Crystal record: Mg2Au3Cu (Cmmm)

The starting structure is a calculated one from the Alexandria database (agm005713369).

We optimised the atoms and lattice with plane-wave r2SCAN in VASP, keeping the symmetry. For comparison we relaxed it with PBEsol (VASP) and the machine-learned potential PET-MAD-S 1.6.

Computing times, on virtual CPUs of a shared AMD EPYC server
Method | k-points | One run
r2SCAN (VASP) | 8×8×5 | 4.7 min on 8 CPUs
PBEsol (VASP) | 8×8×5 | 3.6 min on 2 CPUs
MS-B86bl (VASP) | 8×8×5 | 7.5 min on 6 CPUs
PET-MAD-S 1.6 | n/a | under 1 s on 1 CPU
One run is the wall time to compute the 12-atom cell from scratch, at fixed geometry with those k-points, plus any analysis of its bands, orbitals and charges, which differs between methods.

The density of states is a broadened average over interpolated bands, and can be 20% or more from the value at the Fermi level itself.

The crystal is orthorhombic (Cmmm). Its primitive cell in extended XYZ format, in Å:
12
Lattice="2.2513 -6.7578 0 2.2513 6.7578 0 0 0 6.4474" pbc="T T T"
Mg 0 0 0
Mg 0 0 3.224
Mg 2.251 -2.236 0
Mg 2.251 2.236 0
Cu 2.251 -2.167 3.224
Cu 2.251 2.167 3.224
Au 2.251 0 1.625
Au 2.251 0 4.822
Au 2.251 -4.428 1.71
Au 2.251 4.428 4.737
Au 2.251 4.428 1.71
Au 2.251 -4.428 4.737

At 0 K, PBEsol finds no imaginary vibration at the zone centre.

Property | Method and value
Formation energy (eV/atom) | r2SCAN gives −0.439, PBEsol gives −0.425, PET-MAD-S 1.6 gives −0.426
Volume per atom (Å³) | r2SCAN gives 16.35, PBEsol gives 16.11, PET-MAD-S 1.6 gives 16.51
Bulk modulus (GPa) | PBEsol gives 111, PET-MAD-S 1.6 gives 84
Density of states within 0.4 eV of E_F (states/eV per atom) | r2SCAN gives 0.25, PBEsol gives 0.27
Highest phonon at Γ (cm⁻¹) | PBEsol gives 293, PET-MAD-S 1.6 gives 291

It has no band gap in r2SCAN. With 11×11×7 k-points in place of 8×8×5, r2SCAN gives a density of states within 0.4 eV of E_F of 0.27 states/eV per atom. The force field EAM has no result, as it relaxes the parent to another structure.